Relaxed structures: Y2BiO2

In Y2BiO2, one Bi atom in 5 was replaced by Zn, Ga or Ta. All runs used one cell of 25 atoms, in which the atoms and the lattice relaxed.

Y2BiO2 (I4/mmm), relaxed in r2SCAN+SOC:
{"group": "I4/mmm", "cell": {"a": 3.878, "c": 13.38}, "sites": [["Bi", "2a", 0, 0, 0], ["O", "4d", 0, 0.5, 0.25], ["Y", "4e", 0, 0, 0.3318]]}

Zn substituting for Bi in Y2BiO2 (I4/mmm), 1 in 5, relaxed in r2SCAN:
{"group": "I4/m", "cell": {"a": 8.702, "c": 13.09}, "sites": [["Bi", "8h", 0.11, 0.3022, 0.5], ["O", "4d", 0, 0.5, 0.25], ["O", "16i", 0.0981, 0.8009, 0.2445], ["Y", "4e", 0, 0, 0.3302], ["Y", "16i", 0.1043, 0.3053, 0.1661], ["Zn", "2a", 0, 0, 0]]}

Zn substituting for Bi in Y2BiO2 (I4/mmm), 1 in 5, relaxed in PBEsol:
{"group": "I4/m", "cell": {"a": 8.634, "c": 12.924}, "sites": [["Bi", "8h", 0.1061, 0.3005, 0.5], ["O", "4d", 0, 0.5, 0.25], ["O", "16i", 0.0982, 0.8005, 0.2438], ["Y", "4e", 0, 0, 0.3299], ["Y", "16i", 0.1045, 0.3055, 0.1653], ["Zn", "2a", 0, 0, 0]]}

Zn substituting for Bi in Y2BiO2 (I4/mmm), 1 in 5, relaxed in r2SCAN+SOC:
{"group": "I4/m", "cell": {"a": 8.715, "c": 13.021}, "sites": [["Bi", "8h", 0.1138, 0.3031, 0.5], ["O", "4d", 0, 0.5, 0.25], ["O", "16i", 0.0981, 0.801, 0.2451], ["Y", "4e", 0, 0, 0.331], ["Y", "16i", 0.1039, 0.3049, 0.166], ["Zn", "2a", 0, 0, 0]]}

Zn substituting for Bi in Y2BiO2 (I4/mmm), 1 in 5, relaxed in HSE06:
{"group": "I4/m", "cell": {"a": 8.687, "c": 13.106}, "sites": [["Bi", "8h", 0.109, 0.3023, 0.5], ["O", "4d", 0, 0.5, 0.25], ["O", "16i", 0.0981, 0.8008, 0.2444], ["Y", "4e", 0, 0, 0.3293], ["Y", "16i", 0.1045, 0.3056, 0.1668], ["Zn", "2a", 0, 0, 0]]}

Ga substituting for Bi in Y2BiO2 (I4/mmm), 1 in 5, relaxed in r2SCAN:
{"group": "I4/m", "cell": {"a": 8.593, "c": 13.638}, "sites": [["Bi", "8h", 0.1098, 0.3163, 0.5], ["Ga", "2a", 0, 0, 0], ["O", "4d", 0, 0.5, 0.25], ["O", "16i", 0.1006, 0.8008, 0.2551], ["Y", "4e", 0, 0, 0.336], ["Y", "16i", 0.0965, 0.2958, 0.17]]}

Ga substituting for Bi in Y2BiO2 (I4/mmm), 1 in 5, relaxed in PBEsol:
{"group": "I4/m", "cell": {"a": 8.531, "c": 13.446}, "sites": [["Bi", "8h", 0.1089, 0.313, 0.5], ["Ga", "2a", 0, 0, 0], ["O", "4d", 0, 0.5, 0.25], ["O", "16i", 0.1004, 0.8006, 0.2539], ["Y", "4e", 0, 0, 0.3356], ["Y", "16i", 0.0974, 0.2969, 0.1689]]}

Ga substituting for Bi in Y2BiO2 (I4/mmm), 1 in 5, relaxed in r2SCAN+SOC:
{"group": "I4/m", "cell": {"a": 8.622, "c": 13.507}, "sites": [["Bi", "8h", 0.1184, 0.3129, 0.5], ["Ga", "2a", 0, 0, 0], ["O", "4d", 0, 0.5, 0.25], ["O", "16i", 0.1004, 0.8009, 0.2552], ["Y", "4e", 0, 0, 0.3367], ["Y", "16i", 0.0967, 0.296, 0.1697]]}

Ga substituting for Bi in Y2BiO2 (I4/mmm), 1 in 5, relaxed in HSE06:
{"group": "I4/m", "cell": {"a": 8.571, "c": 13.714}, "sites": [["Bi", "8h", 0.1042, 0.3223, 0.5], ["Ga", "2a", 0, 0, 0], ["O", "4d", 0, 0.5, 0.25], ["O", "16i", 0.1011, 0.8009, 0.2563], ["Y", "4e", 0, 0, 0.3358], ["Y", "16i", 0.0956, 0.2949, 0.1712]]}

Ta substituting for Bi in Y2BiO2 (I4/mmm), 1 in 5, relaxed in r2SCAN:
{"group": "I4/m", "cell": {"a": 8.722, "c": 13.746}, "sites": [["Bi", "8h", 0.1662, 0.6911, 0], ["O", "4d", 0, 0.5, 0.25], ["O", "16i", 0.1013, 0.8034, 0.2652], ["Ta", "2a", 0, 0, 0], ["Y", "4e", 0, 0, 0.3434], ["Y", "16i", 0.0915, 0.29, 0.1759]]}

Ta substituting for Bi in Y2BiO2 (I4/mmm), 1 in 5, relaxed in PBEsol:
{"group": "I4/m", "cell": {"a": 8.637, "c": 13.59}, "sites": [["Bi", "8h", 0.1668, 0.6874, 0], ["O", "4d", 0, 0.5, 0.25], ["O", "16i", 0.1015, 0.8036, 0.2654], ["Ta", "2a", 0, 0, 0], ["Y", "4e", 0, 0, 0.345], ["Y", "16i", 0.0914, 0.2898, 0.1754]]}

Ta substituting for Bi in Y2BiO2 (I4/mmm), 1 in 5, relaxed in r2SCAN+SOC:
{"group": "I4/m", "cell": {"a": 8.726, "c": 13.709}, "sites": [["Bi", "8h", 0.1661, 0.691, 0], ["O", "4d", 0, 0.5, 0.25], ["O", "16i", 0.1015, 0.8034, 0.2656], ["Ta", "2a", 0, 0, 0], ["Y", "4e", 0, 0, 0.344], ["Y", "16i", 0.0913, 0.2896, 0.176]]}

Ta substituting for Bi in Y2BiO2 (I4/mmm), 1 in 5, relaxed in HSE06:
{"group": "I4/m", "cell": {"a": 8.705, "c": 13.769}, "sites": [["Bi", "8h", 0.1649, 0.6933, 0], ["O", "4d", 0, 0.5, 0.25], ["O", "16i", 0.1014, 0.8035, 0.2651], ["Ta", "2a", 0, 0, 0], ["Y", "4e", 0, 0, 0.3425], ["Y", "16i", 0.0916, 0.2901, 0.1766]]}
